Relaxed structures: Sr2Ca

In Sr2Ca, every Ca atom was replaced by Sc or Y. Each began in the structure of Sr2Ca, and the atoms and the lattice relaxed within its symmetry.

Sr2Ca (R-3m), relaxed in r2SCAN (our DFT code):
{"group": "R-3m", "cell": {"a": 4.181, "c": 30.977}, "sites": [["Ca", "3a", 0, 0, 0], ["Sr", "6c", 0, 0, 0.2247]]}

Sr2Ca (R-3m), relaxed in PBEsol (our DFT code):
{"group": "R-3m", "cell": {"a": 4.077, "c": 29.997}, "sites": [["Ca", "3a", 0, 0, 0], ["Sr", "6c", 0, 0, 0.2245]]}

Sr2Ca (R-3m), relaxed in AM05 (Quantum ESPRESSO):
{"group": "R-3m", "cell": {"a": 4.107, "c": 30.26}, "sites": [["Ca", "3a", 0, 0, 0], ["Sr", "6c", 0, 0, 0.2245]]}

Sr2Ca (R-3m), relaxed in r2SCAN+SOC (our DFT code):
{"group": "R-3m", "cell": {"a": 4.183, "c": 30.94}, "sites": [["Ca", "3a", 0, 0, 0], ["Sr", "6c", 0, 0, 0.2247]]}

Sr2Ca (R-3m), relaxed in HSE06 (our DFT code):
{"group": "R-3m", "cell": {"a": 4.226, "c": 30.831}, "sites": [["Ca", "3a", 0, 0, 0], ["Sr", "6c", 0, 0, 0.2249]]}

Sr2Ca (R-3m), relaxed in HISS (our DFT code):
{"group": "R-3m", "cell": {"a": 4.253, "c": 30.996}, "sites": [["Ca", "3a", 0, 0, 0], ["Sr", "6c", 0, 0, 0.2248]]}

Sr2Sc (R-3m), unstable to distortion according to a learned potential, relaxed in PBEsol (our DFT code):
{"group": "R-3m", "cell": {"a": 3.813, "c": 27.821}, "sites": [["Sc", "3a", 0, 0, 0], ["Sr", "6c", 0, 0, 0.2299]]}

Sr2Sc (R-3m), unstable to distortion according to a learned potential, relaxed in AM05 (Quantum ESPRESSO):
{"group": "R-3m", "cell": {"a": 3.831, "c": 27.986}, "sites": [["Sc", "3a", 0, 0, 0], ["Sr", "6c", 0, 0, 0.2299]]}

Sr2Sc (R-3m), unstable to distortion according to a learned potential, relaxed in r2SCAN+SOC (our DFT code):
{"group": "R-3m", "cell": {"a": 3.93, "c": 28.437}, "sites": [["Sc", "3a", 0, 0, 0], ["Sr", "6c", 0, 0, 0.2309]]}

Sr2Sc (R-3m), unstable to distortion according to a learned potential, relaxed in HSE06 (our DFT code):
{"group": "R-3m", "cell": {"a": 3.964, "c": 28.247}, "sites": [["Sc", "3a", 0, 0, 0], ["Sr", "6c", 0, 0, 0.2322]]}

Sr2Sc (R-3m), unstable to distortion according to a learned potential, relaxed in HISS (our DFT code):
{"group": "R-3m", "cell": {"a": 3.944, "c": 28.924}, "sites": [["Sc", "3a", 0, 0, 0], ["Sr", "6c", 0, 0, 0.2319]]}

Sr2Y (R-3m), relaxed in r2SCAN (our DFT code):
{"group": "R-3m", "cell": {"a": 3.975, "c": 30.221}, "sites": [["Sr", "6c", 0, 0, 0.2274], ["Y", "3a", 0, 0, 0]]}

Sr2Y (R-3m), relaxed in PBEsol (our DFT code):
{"group": "R-3m", "cell": {"a": 3.879, "c": 28.984}, "sites": [["Sr", "6c", 0, 0, 0.2272], ["Y", "3a", 0, 0, 0]]}

Sr2Y (R-3m), relaxed in AM05 (Quantum ESPRESSO):
{"group": "R-3m", "cell": {"a": 3.905, "c": 29.217}, "sites": [["Sr", "6c", 0, 0, 0.2272], ["Y", "3a", 0, 0, 0]]}

Sr2Y (R-3m), relaxed in r2SCAN+SOC (our DFT code):
{"group": "R-3m", "cell": {"a": 3.978, "c": 30.192}, "sites": [["Sr", "6c", 0, 0, 0.2275], ["Y", "3a", 0, 0, 0]]}

Sr2Y (R-3m), relaxed in HSE06 (our DFT code):
{"group": "R-3m", "cell": {"a": 3.98, "c": 30.544}, "sites": [["Sr", "6c", 0, 0, 0.2274], ["Y", "3a", 0, 0, 0]]}

Sr2Y (R-3m), relaxed in HISS (our DFT code):
{"group": "R-3m", "cell": {"a": 4.01, "c": 30.678}, "sites": [["Sr", "6c", 0, 0, 0.2274], ["Y", "3a", 0, 0, 0]]}

Sr2Y (R-3m), held on the lattice of Sr2Ca, relaxed in r2SCAN (our DFT code):
{"group": "R-3m", "cell": {"a": 4.181, "c": 30.977}, "sites": [["Sr", "6c", 0, 0, 0.2294], ["Y", "3a", 0, 0, 0]]}

Sr2Y (R-3m), held on the lattice of Sr2Ca, relaxed in PBEsol (our DFT code):
{"group": "R-3m", "cell": {"a": 4.077, "c": 29.997}, "sites": [["Sr", "6c", 0, 0, 0.2292], ["Y", "3a", 0, 0, 0]]}

Sr2Y (R-3m), held on the lattice of Sr2Ca, relaxed in AM05 (Quantum ESPRESSO):
{"group": "R-3m", "cell": {"a": 4.107, "c": 30.262}, "sites": [["Sr", "6c", 0, 0, 0.2292], ["Y", "3a", 0, 0, 0]]}

Sr2Y (R-3m), held on the lattice of Sr2Ca, relaxed in r2SCAN+SOC (our DFT code):
{"group": "R-3m", "cell": {"a": 4.183, "c": 30.94}, "sites": [["Sr", "6c", 0, 0, 0.2294], ["Y", "3a", 0, 0, 0]]}

Sr2Y (R-3m), held on the lattice of Sr2Ca, relaxed in HSE06 (our DFT code):
{"group": "R-3m", "cell": {"a": 4.226, "c": 30.83}, "sites": [["Sr", "6c", 0, 0, 0.2297], ["Y", "3a", 0, 0, 0]]}

Sr2Y (R-3m), held on the lattice of Sr2Ca, relaxed in HISS (our DFT code):
{"group": "R-3m", "cell": {"a": 4.253, "c": 30.996}, "sites": [["Sr", "6c", 0, 0, 0.2294], ["Y", "3a", 0, 0, 0]]}
